Relaxed structures: ZrHf7Si8

In ZrHf7Si8, every Zr atom was replaced by V, Nb or Ta. Each began in the structure of ZrHf7Si8, and the atoms and the lattice relaxed within its symmetry.

VHf7Si8 (Pmmm), unstable to distortion according to a learned potential, relaxed in PBEsol (VASP):
{"group": "Pmmm", "cell": {"a": 3.784, "b": 7.616, "c": 9.15}, "sites": [["Hf", "1b", 0.5, 0, 0], ["Hf", "1d", 0.5, 0, 0.5], ["Hf", "1h", 0.5, 0.5, 0.5], ["Hf", "2q", 0, 0, 0.247], ["Hf", "2r", 0, 0.5, 0.2395], ["Si", "2m", 0, 0.2618, 0], ["Si", "2n", 0, 0.2503, 0.5], ["Si", "4v", 0.5, 0.2527, 0.2445], ["V", "1f", 0.5, 0.5, 0]]}

NbHf7Si8 (Pmmm), unstable to distortion according to a learned potential, relaxed in PBEsol (VASP):
{"group": "Pmmm", "cell": {"a": 3.807, "b": 7.6, "c": 9.296}, "sites": [["Hf", "1b", 0.5, 0, 0], ["Hf", "1d", 0.5, 0, 0.5], ["Hf", "1h", 0.5, 0.5, 0.5], ["Hf", "2q", 0, 0, 0.2492], ["Hf", "2r", 0, 0.5, 0.2458], ["Nb", "1f", 0.5, 0.5, 0], ["Si", "2m", 0, 0.2544, 0], ["Si", "2n", 0, 0.2502, 0.5], ["Si", "4v", 0.5, 0.2513, 0.2478]]}

TaHf7Si8 (Pmmm), unstable to distortion according to a learned potential, relaxed in PBEsol (VASP):
{"group": "Pmmm", "cell": {"a": 3.811, "b": 7.586, "c": 9.304}, "sites": [["Hf", "1b", 0.5, 0, 0], ["Hf", "1d", 0.5, 0, 0.5], ["Hf", "1h", 0.5, 0.5, 0.5], ["Hf", "2q", 0, 0, 0.2489], ["Hf", "2r", 0, 0.5, 0.2452], ["Si", "2m", 0, 0.255, 0], ["Si", "2n", 0, 0.2502, 0.5], ["Si", "4v", 0.5, 0.2512, 0.2486], ["Ta", "1f", 0.5, 0.5, 0]]}
